Relaxed structures: BiSe

In BiSe, one Bi atom in 18 (site 2 of 3) was replaced by Ag or Cd. All runs used one cell of 36 atoms, in which the atoms and the lattice relaxed.

BiSe (P-3m1), relaxed in r2SCAN+D4 (our DFT code):
{"group": "P-3m1", "cell": {"a": 4.215, "c": 23.605}, "sites": [["Bi", "2c", 0, 0, 0.1231], ["Bi", "2d", "1/3", "2/3", 0.2834], ["Bi", "2d", "1/3", "2/3", 0.5374], ["Se", "2c", 0, 0, 0.3486], ["Se", "2d", "1/3", "2/3", 0.0595], ["Se", "2d", "1/3", "2/3", 0.7957]]}

Ag substituting for Bi (site 2 of 3) in BiSe (P-3m1), 1 in 18, relaxed in r2SCAN+D3(BJ) (our DFT code):
{"group": "P31m", "cell": {"a": 7.202, "c": 23.311}, "sites": [["Ag", "1a", 0, 0, 0.2877], ["Bi", "1a", 0, 0, 0.5288], ["Bi", "2b", "1/3", "2/3", 0.2856], ["Bi", "2b", "1/3", "2/3", 0.5303], ["Bi", "3c", 0, 0.3332, 0.7155], ["Bi", "3c", 0, 0.3371, 0.4506], ["Bi", "3c", 0, 0.6639, 0.1272], ["Bi", "3c", 0, 0.6663, 0.8806], ["Se", "1a", 0, 0, 0.0612], ["Se", "1a", 0, 0, 0.7957], ["Se", "2b", "1/3", "2/3", 0.06], ["Se", "2b", "1/3", "2/3", 0.796], ["Se", "3c", 0, 0.3256, 0.2085], ["Se", "3c", 0, 0.3334, 0.9463], ["Se", "3c", 0, 0.6672, 0.3512], ["Se", "3c", 0, 0.6673, 0.6477]]}

Ag substituting for Bi (site 2 of 3) in BiSe (P-3m1), 1 in 18, relaxed in rVV10 (our DFT code):
{"group": "P31m", "cell": {"a": 7.359, "c": 23.282}, "sites": [["Ag", "1a", 0, 0, 0.2869], ["Bi", "1a", 0, 0, 0.5324], ["Bi", "2b", "1/3", "2/3", 0.2855], ["Bi", "2b", "1/3", "2/3", 0.5341], ["Bi", "3c", 0, 0.3333, 0.7151], ["Bi", "3c", 0, 0.3378, 0.4521], ["Bi", "3c", 0, 0.6633, 0.1242], ["Bi", "3c", 0, 0.6662, 0.8827], ["Se", "1a", 0, 0, 0.0569], ["Se", "1a", 0, 0, 0.7964], ["Se", "2b", "1/3", "2/3", 0.0553], ["Se", "2b", "1/3", "2/3", 0.7967], ["Se", "3c", 0, 0.3249, 0.2068], ["Se", "3c", 0, 0.3334, 0.95], ["Se", "3c", 0, 0.6674, 0.6455], ["Se", "3c", 0, 0.669, 0.3517]]}

Ag substituting for Bi (site 2 of 3) in BiSe (P-3m1), 1 in 18, relaxed in r2SCAN+D4 (our DFT code):
{"group": "P31m", "cell": {"a": 7.216, "c": 23.434}, "sites": [["Ag", "1a", 0, 0, 0.2878], ["Bi", "1a", 0, 0, 0.5278], ["Bi", "2b", "1/3", "2/3", 0.2855], ["Bi", "2b", "1/3", "2/3", 0.5295], ["Bi", "3c", 0, 0.3332, 0.7158], ["Bi", "3c", 0, 0.3374, 0.4502], ["Bi", "3c", 0, 0.664, 0.1277], ["Bi", "3c", 0, 0.6663, 0.8803], ["Se", "1a", 0, 0, 0.0621], ["Se", "1a", 0, 0, 0.7958], ["Se", "2b", "1/3", "2/3", 0.061], ["Se", "2b", "1/3", "2/3", 0.796], ["Se", "3c", 0, 0.3258, 0.2087], ["Se", "3c", 0, 0.3334, 0.9456], ["Se", "3c", 0, 0.6668, 0.3508], ["Se", "3c", 0, 0.6673, 0.6485]]}

Ag substituting for Bi (site 2 of 3) in BiSe (P-3m1), 1 in 18, relaxed in LDA (CP2K):
{"group": "P31m", "cell": {"a": 7.144, "c": 22.483}, "sites": [["Ag", "1a", 0, 0, 0.2855], ["Bi", "1a", 0, 0, 0.5318], ["Bi", "2b", "1/3", "2/3", 0.2852], ["Bi", "2b", "1/3", "2/3", 0.5346], ["Bi", "3c", 0, 0.3334, 0.7153], ["Bi", "3c", 0, 0.3392, 0.4519], ["Bi", "3c", 0, 0.6623, 0.1237], ["Bi", "3c", 0, 0.6662, 0.8833], ["Se", "1a", 0, 0, 0.0549], ["Se", "1a", 0, 0, 0.7971], ["Se", "2b", "1/3", "2/3", 0.0528], ["Se", "2b", "1/3", "2/3", 0.7974], ["Se", "3c", 0, 0.3197, 0.2074], ["Se", "3c", 0, 0.3336, 0.9528], ["Se", "3c", 0, 0.6671, 0.6438], ["Se", "3c", 0, 0.6747, 0.352]]}

Cd substituting for Bi (site 2 of 3) in BiSe (P-3m1), 1 in 18, spin-polarized, relaxed in r2SCAN+D3(BJ) (our DFT code):
{"group": "P31m", "cell": {"a": 7.23, "c": 23.445}, "sites": [["Bi", "1a", 0, 0, 0.5352], ["Bi", "2b", "1/3", "2/3", 0.2851], ["Bi", "2b", "1/3", "2/3", 0.5342], ["Bi", "3c", 0, 0.3318, 0.4569], ["Bi", "3c", 0, 0.3333, 0.716], ["Bi", "3c", 0, 0.6653, 0.1257], ["Bi", "3c", 0, 0.6666, 0.8787], ["Cd", "1a", 0, 0, 0.2848], ["Se", "1a", 0, 0, 0.0606], ["Se", "1a", 0, 0, 0.7954], ["Se", "2b", "1/3", "2/3", 0.0598], ["Se", "2b", "1/3", "2/3", 0.7954], ["Se", "3c", 0, 0.3234, 0.2071], ["Se", "3c", 0, 0.3334, 0.9433], ["Se", "3c", 0, 0.6663, 0.6492], ["Se", "3c", 0, 0.6723, 0.3481]]}

Cd substituting for Bi (site 2 of 3) in BiSe (P-3m1), 1 in 18, spin-polarized, relaxed in rVV10 (our DFT code):
{"group": "P31m", "cell": {"a": 7.388, "c": 23.32}, "sites": [["Bi", "1a", 0, 0, 0.5373], ["Bi", "2b", "1/3", "2/3", 0.2851], ["Bi", "2b", "1/3", "2/3", 0.5363], ["Bi", "3c", 0, 0.332, 0.4567], ["Bi", "3c", 0, 0.3333, 0.7154], ["Bi", "3c", 0, 0.665, 0.1227], ["Bi", "3c", 0, 0.6665, 0.8814], ["Cd", "1a", 0, 0, 0.2859], ["Se", "1a", 0, 0, 0.0558], ["Se", "1a", 0, 0, 0.7964], ["Se", "2b", "1/3", "2/3", 0.0549], ["Se", "2b", "1/3", "2/3", 0.7964], ["Se", "3c", 0, 0.3238, 0.2056], ["Se", "3c", 0, 0.3336, 0.9479], ["Se", "3c", 0, 0.666, 0.6465], ["Se", "3c", 0, 0.6722, 0.3501]]}

Cd substituting for Bi (site 2 of 3) in BiSe (P-3m1), 1 in 18, spin-polarized, relaxed in r2SCAN+D4 (our DFT code):
{"group": "P31m", "cell": {"a": 7.242, "c": 23.587}, "sites": [["Bi", "1a", 0, 0, 0.5347], ["Bi", "2b", "1/3", "2/3", 0.285], ["Bi", "2b", "1/3", "2/3", 0.5336], ["Bi", "3c", 0, 0.3318, 0.4568], ["Bi", "3c", 0, 0.3333, 0.7163], ["Bi", "3c", 0, 0.6653, 0.1262], ["Bi", "3c", 0, 0.6666, 0.8783], ["Cd", "1a", 0, 0, 0.2847], ["Se", "1a", 0, 0, 0.0616], ["Se", "1a", 0, 0, 0.7954], ["Se", "2b", "1/3", "2/3", 0.0607], ["Se", "2b", "1/3", "2/3", 0.7954], ["Se", "3c", 0, 0.3234, 0.2072], ["Se", "3c", 0, 0.3334, 0.9425], ["Se", "3c", 0, 0.6663, 0.6499], ["Se", "3c", 0, 0.6721, 0.3476]]}

Cd substituting for Bi (site 2 of 3) in BiSe (P-3m1), 1 in 18, spin-polarized, relaxed in LDA (CP2K):
{"group": "P31m", "cell": {"a": 7.18, "c": 22.473}, "sites": [["Bi", "1a", 0, 0, 0.5374], ["Bi", "2b", "1/3", "2/3", 0.2848], ["Bi", "2b", "1/3", "2/3", 0.5366], ["Bi", "3c", 0, 0.3322, 0.4562], ["Bi", "3c", 0, 0.3333, 0.7156], ["Bi", "3c", 0, 0.6647, 0.1221], ["Bi", "3c", 0, 0.6666, 0.8822], ["Cd", "1a", 0, 0, 0.2852], ["Se", "1a", 0, 0, 0.0533], ["Se", "1a", 0, 0, 0.7972], ["Se", "2b", "1/3", "2/3", 0.0521], ["Se", "2b", "1/3", "2/3", 0.7972], ["Se", "3c", 0, 0.3224, 0.2053], ["Se", "3c", 0, 0.3339, 0.951], ["Se", "3c", 0, 0.6656, 0.6449], ["Se", "3c", 0, 0.674, 0.3513]]}
